Relaxed structures: LiMgAs

In LiMgAs, every As atom was replaced by N or P. Each began in the structure of LiMgAs, and the atoms and the lattice relaxed within its symmetry.

LiMgAs (F-43m), relaxed in MS1 (VASP):
{"group": "F-43m", "cell": {"a": 6.168}, "sites": [["As", "4c", 0.25, 0.25, 0.25], ["Li", "4a", 0, 0, 0], ["Mg", "4b", 0, 0, 0.5]]}

LiMgN (F-43m), relaxed in MS1 (VASP):
{"group": "F-43m", "cell": {"a": 4.948}, "sites": [["Li", "4a", 0, 0, 0], ["Mg", "4b", 0, 0, 0.5], ["N", "4c", 0.25, 0.25, 0.25]]}

LiMgP (F-43m), relaxed in MS1 (VASP):
{"group": "F-43m", "cell": {"a": 5.971}, "sites": [["Li", "4a", 0, 0, 0], ["Mg", "4b", 0, 0, 0.5], ["P", "4c", 0.25, 0.25, 0.25]]}

LiMgP (F-43m), held on the lattice of LiMgAs, relaxed in r2SCAN (VASP):
{"group": "F-43m", "cell": {"a": 6.157}, "sites": [["Li", "4a", 0, 0, 0], ["Mg", "4b", 0, 0, 0.5], ["P", "4c", 0.25, 0.25, 0.25]]}

LiMgP (F-43m), held on the lattice of LiMgAs, relaxed in MS1 (VASP):
{"group": "F-43m", "cell": {"a": 6.168}, "sites": [["Li", "4a", 0, 0, 0], ["Mg", "4b", 0, 0, 0.5], ["P", "4c", 0.25, 0.25, 0.25]]}
